Relaxed structures: HAlO2

In HAlO2, every Al atom was replaced by Ga or In. Each began in the structure of HAlO2, and the atoms and the lattice relaxed within its symmetry.

HAlO2 (Pmn21), relaxed in r2SCAN+rVV10 (VASP):
{"group": "Pmn2_1", "cell": {"a": 2.826, "b": 4.199, "c": 4.693}, "sites": [["Al", "2a", 0, 0.7273, 0.9926], ["H", "2a", 0, 0.7989, 0.4765], ["O", "2a", 0, 0.5028, 0.6496], ["O", "2a", 0, 0.998, 0.3467]]}

HAlO2 (Pmn21), relaxed in PBE (SIESTA):
{"group": "Pmn2_1", "cell": {"a": 2.87, "b": 4.227, "c": 4.759}, "sites": [["Al", "2a", 0, 0.7298, 0.9924], ["H", "2a", 0, 0.792, 0.4794], ["O", "2a", 0, 0.5063, 0.6453], ["O", "2a", 0, 0.996, 0.3484]]}

HInO2 (Pmn21), relaxed in PBEsol (Quantum ESPRESSO):
{"group": "Pmn2_1", "cell": {"a": 3.284, "b": 4.542, "c": 5.281}, "sites": [["H", "2a", 0, 0.7822, 0.4816], ["In", "2a", 0, 0.7354, 0.9946], ["O", "2a", 0, 0.5275, 0.6284], ["O", "2a", 0, 0.9775, 0.3609]]}

HInO2 (Pmn21), relaxed in r2SCAN+rVV10 (VASP):
{"group": "Pmn2_1", "cell": {"a": 3.289, "b": 4.578, "c": 5.286}, "sites": [["H", "2a", 0, 0.7988, 0.476], ["In", "2a", 0, 0.7291, 0.9962], ["O", "2a", 0, 0.5242, 0.6334], ["O", "2a", 0, 0.981, 0.3598]]}

HInO2 (Pmn21), relaxed in PBE (SIESTA):
{"group": "Pmn2_1", "cell": {"a": 3.349, "b": 4.621, "c": 5.393}, "sites": [["H", "2a", 0, 0.7945, 0.4785], ["In", "2a", 0, 0.7299, 0.9962], ["O", "2a", 0, 0.5284, 0.6291], ["O", "2a", 0, 0.9802, 0.3616]]}
